Relaxed structures: Sr3Hf3Al16

Biaxial strain was applied to Sr3Hf3Al16 in the (001) plane. Positive strain is tensile. Indices refer to the conventional cell of the ordered crystal (C2/m). The atoms and the rest of the lattice relaxed, so that the only stress is the imposed one.

Sr3Hf3Al16 (C2/m), -1% biaxial strain in the (001) plane, relaxed in PBE (GPAW):
{"group": "C2/m", "cell": {"a": 27.582, "b": 4.446, "c": 7.4, "beta": 95.44}, "sites": [["Al", "4i", 0.0458, 0.5, 0.7346], ["Al", "4i", 0.0494, 0.5, 0.3079], ["Al", "4i", 0.0909, 0, 0.7382], ["Al", "4i", 0.0976, 0, 0.3045], ["Al", "4i", 0.1765, 0, 0.8938], ["Al", "4i", 0.1933, 0, 0.2554], ["Al", "4i", 0.225, 0.5, 0.938], ["Al", "4i", 0.249, 0.5, 0.3082], ["Hf", "2c", 0, 0, 0.5], ["Hf", "4i", 0.1262, 0.5, 0.049], ["Sr", "2a", 0, 0, 0], ["Sr", "4i", 0.1613, 0.5, 0.5604]]}

Sr3Hf3Al16 (C2/m), -2% biaxial strain in the (001) plane, relaxed in PBE (GPAW):
{"group": "C2/m", "cell": {"a": 27.304, "b": 4.402, "c": 7.506, "beta": 95.24}, "sites": [["Al", "4i", 0.0457, 0.5, 0.7344], ["Al", "4i", 0.0495, 0.5, 0.3094], ["Al", "4i", 0.0911, 0, 0.7335], ["Al", "4i", 0.0976, 0, 0.3046], ["Al", "4i", 0.1759, 0, 0.8932], ["Al", "4i", 0.1923, 0, 0.2491], ["Al", "4i", 0.2248, 0.5, 0.9378], ["Al", "4i", 0.2481, 0.5, 0.3002], ["Hf", "2c", 0, 0, 0.5], ["Hf", "4i", 0.1252, 0.5, 0.048], ["Sr", "2a", 0, 0, 0], ["Sr", "4i", 0.1628, 0.5, 0.5598]]}

Sr3Hf3Al16 (C2/m), -3% biaxial strain in the (001) plane, relaxed in PBE (GPAW):
{"group": "C2/m", "cell": {"a": 27.025, "b": 4.357, "c": 7.625, "beta": 95.06}, "sites": [["Al", "4i", 0.0456, 0.5, 0.7356], ["Al", "4i", 0.0495, 0.5, 0.3107], ["Al", "4i", 0.0913, 0, 0.7263], ["Al", "4i", 0.0976, 0, 0.305], ["Al", "4i", 0.175, 0, 0.8923], ["Al", "4i", 0.1914, 0, 0.2422], ["Al", "4i", 0.2244, 0.5, 0.9378], ["Al", "4i", 0.2472, 0.5, 0.2915], ["Hf", "2c", 0, 0, 0.5], ["Hf", "4i", 0.1242, 0.5, 0.0475], ["Sr", "2a", 0, 0, 0], ["Sr", "4i", 0.1646, 0.5, 0.559]]}

Sr3Hf3Al16 (C2/m), -3% biaxial strain in the (001) plane, other dimensions held, relaxed in PBE (GPAW):
{"group": "C2/m", "cell": {"a": 27.025, "b": 4.357, "c": 7.308, "beta": 95.45}, "sites": [["Al", "4i", 0.0458, 0.5, 0.7373], ["Al", "4i", 0.0494, 0.5, 0.3095], ["Al", "4i", 0.0913, 0, 0.7393], ["Al", "4i", 0.0978, 0, 0.3073], ["Al", "4i", 0.1768, 0, 0.8965], ["Al", "4i", 0.1939, 0, 0.2602], ["Al", "4i", 0.2253, 0.5, 0.9386], ["Al", "4i", 0.25, 0, 0.6852], ["Hf", "2c", 0, 0, 0.5], ["Hf", "4i", 0.1259, 0.5, 0.0519], ["Sr", "2a", 0, 0, 0], ["Sr", "4i", 0.161, 0.5, 0.5623]]}
